Magnetic moments of Cs3Gd2Cl6Br3 (R-3c)

The starting structure is that of Cs3Ho2Br9 (R-3c), with Ho replaced by Gd, and the Br on one of its sites replaced by Cl.

Method
VASP relaxed the atoms and the lattice in PBE+U, with PBE PAW potentials (Cl, Br, Cs_sv, Gd), a 520 eV cutoff, Gaussian smearing of 0.05 eV, U = 6 eV on Gd f and 2×2×2 k-points along the computed cell's own vectors. The spins are collinear and spin–orbit coupling is left out, so no moment has an orbital part. An atom's moment is the part within a sphere round it, so the atoms' moments needn't add up to the cell's. In a test, a search of spin orders like the one below ended with antiparallel spins for three in four known antiferromagnets, and with parallel ones for seven in eight ferromagnets.

Computing times, on virtual CPUs of a shared Intel Xeon server
Method | k-points | Work | Runs | Total CPU time
PBE+U (VASP) | 2×2×2 | 1 cell of 28 atoms, relaxed | 4 | 12 h
A total includes any relaxation, mostly from another method's geometry, and further runs for band edges, spin states, other properties or references, whose cells and meshes can differ.

The PBE+U formation energy is against the pure elements, each relaxed by the same method. It includes the fitted corrections of Wang et al. (2021) that the Materials Project uses: −0.614 eV for each Cl and −0.534 eV for each Br. In a test on known compounds, such values lay typically 0.05 eV per atom from measured enthalpies, and over 0.18 in one case of ten. It doesn't show whether the crystal is stable against other compounds.

Structure
The crystal is trigonal, R-3c (No. 167, hexagonal axes), with a = 13.633 Å, c = 19.365 Å. These and the sites are of the conventional cell, and the computed one has 28 atoms.

Element | Site | Position | Spin moment in PBE+U (μB)
Cl | 36f | 0.1719, 0.0023, 0.0875 | −0.02
Br | 18e | 0, 0.1603, 3/4 | −0.01
Cs | 18e | 0, 0.3388, 1/4 | 0.00
Gd | 12c | 0, 0, 0.1462 | 6.86

Results
Property | Method and value
Net spin moment of the 28-atom cell | PBE+U gives 28.00 μB
Formation energy | PBE+U gives −2.496 eV/atom
Volume | PBE+U gives 37.11 Å³ per atom

In PBE+U the state given has parallel spins, and a gap at the computed k-points. Its spins started with sizes of 7 μB on Gd. The crystal was first relaxed from a start with parallel spins, and two other patterns of signs were then tried at that geometry. The first state is the one given. The nearest other had antiparallel spins that cancel, and lay within 1 meV per atom of Gd of it, above or below. So small a difference leaves the true order open. The relaxation kept the symmetry of the atoms and their starting spins. Any distortions of under 0.02 Å were then averaged out.